WSe3 (Im-3)

This crystal was modelled from WO3 (Im-3) by replacing O by Se.

The geometry is from r2SCAN (500 eV cutoff) under symmetry constraints. Values from the hybrid HSE06 and PBEsol follow a separate relaxation.

Computing times, on virtual CPUs of a shared Intel Xeon server
Method | k-points | One run
r2SCAN | 4×4×4 | 2.2 min on 1 CPU
PBEsol | 4×4×4 | 87 s on 1 CPU
r2SCAN (second run) | 4×4×4 | 2.4 min on 2 CPUs
HSE06 | 2×2×2 | 1.7 min on 2 CPUs
HISS | 2×2×2 | 2.2 min on 2 CPUs
One run is the wall time to compute the 16-atom cell from scratch, at fixed geometry with those k-points, plus any analysis of its bands, orbitals and charges, which differs between methods. Semilocal runs correct the energies, forces and stresses of HSE06 and HISS for a coarse k-mesh, and a single run's time leaves them out.

An atom moved by 1.0 Å as the cell relaxed, so its bonds may not be those that it was built with.

The crystal is cubic (Im-3). Its primitive cell in POSCAR format:
WSe3
1.0
-4.4735 4.4735 4.4735
4.4735 -4.4735 4.4735
4.4735 4.4735 -4.4735
Se W
12 4
Direct
0.1567 0.6743 0.831
0.8433 0.3257 0.169
0.8433 0.6743 0.5175
0.1567 0.3257 0.4825
0.3257 0.169 0.8433
0.6743 0.831 0.1567
0.3257 0.4825 0.1567
0.6743 0.5175 0.8433
0.4825 0.1567 0.3257
0.5175 0.8433 0.6743
0.169 0.8433 0.3257
0.831 0.1567 0.6743
0.5 0 0
0.5 0.5 0.5
0 0.5 0
0 0 0.5

W has 6 Se at 2.48 Å.

Property | Method and value
Formation energy (eV/atom) | r2SCAN gives −0.203, HSE06 gives −0.123, PBEsol gives −0.202
Volume per atom (Å³) | r2SCAN gives 22.38, HSE06 gives 21.80, PBEsol gives 21.65
Bulk modulus (GPa) | PBEsol gives 90
Shear modulus (GPa) | PBEsol gives 61
Debye temperature from elasticity (K) | PBEsol gives 326
Highest TO phonon at Γ (cm⁻¹) | r2SCAN gives 273, PBEsol gives 273

It has no band gap in r2SCAN. It has none in HSE06 either. The machine-learned potential PET-OMAD-S disagrees on the shear modulus, giving 43 GPa.

At 0 K, r2SCAN finds no imaginary vibration at the zone centre.